Computed properties of Ac4Ag4O4SeS3 (I4mm)

Ac4Ag4O4SeS3 was built from AcCuOS (P4/nmm) by replacing 25% of the S by Se in an ordered pattern, then replacing Cu by Ag.

How was it computed?
VASP relaxed the cell in HSE06, with PBE PAW potentials (O, S, Se, Ag, Ac), a 520 eV cutoff, Gaussian smearing of 0.02 eV, 25% exact exchange screened at 0.2 1/Å, and energies, forces and stresses corrected to twice the k-points along each axis by r2SCAN's change. A copy was also relaxed with r2SCAN (VASP).

Computing times, on virtual CPUs of a shared Intel Xeon server
Method | k-points | One run
HSE06 (VASP) | 2×2×2 | 5.2 min on 12 CPUs
r2SCAN (VASP) | 5×5×5 | 4 min on 16 CPUs
TASK (VASP) | 5×5×5 | 10 min on 4 CPUs
HSEsol (VASP) | 3×3×3 | 15 min on 16 CPUs
One run is the wall time to compute the 16-atom cell from scratch, at fixed geometry with those k-points, plus any analysis of its bands, orbitals and charges, which differs between methods. Semilocal runs correct the energies, forces and stresses of HSE06 (VASP) for a coarse k-mesh, and a single run's time leaves them out.

Spin-orbit coupling is left out of the properties listed below, though the crystal holds Ac. The formation energy's elemental references include the S8 molecule. The HSE06 k-mesh is coarse, which can put its gap about 0.1 eV off.

What does the calculation predict?
Method | Band gap (eV) | Formation energy (eV/atom) | Volume per atom (Å³)
HSE06 | 2.16 | −2.146 | 20.36
r2SCAN | 1.56 | −2.241 | 20.40

In HSE06 the gap is direct in this ordered cell; the valence edge is mainly S p and Ag d. mBJ in the program VASP has no result, as it failed a test of convergence.

What is known of its stability?
At 0 K, the machine-learned potential MACE-MPA-0 finds a vibration that is very soft or unstable.

Where are the atoms?
The crystal is tetragonal (I4mm). Its primitive cell in fractional coordinates:
a, b, c = 5.929, 5.929, 10.171 Å; α, β, γ = 106.94°, 106.94°, 90°
O 0.249 0.249 0.4978
O 0.7488 0.7488 0.4978
O 0.249 0.7488 0.4978
O 0.7488 0.249 0.4978
Se 0.1578 0.1578 0.8156
S 0.659 0.659 0.818
S 0.3421 0.8421 0.1842
S 0.8421 0.3421 0.1842
Ag 0.999 0.999 0.0041
Ag 0.5051 0.5051 0.0041
Ag 0.999 0.5051 0.0041
Ag 0.5051 0.999 0.0041
Ac 0.9297 0.9297 0.3594
Ac 0.4294 0.4294 0.3589
Ac 0.568 0.068 0.636
Ac 0.068 0.568 0.636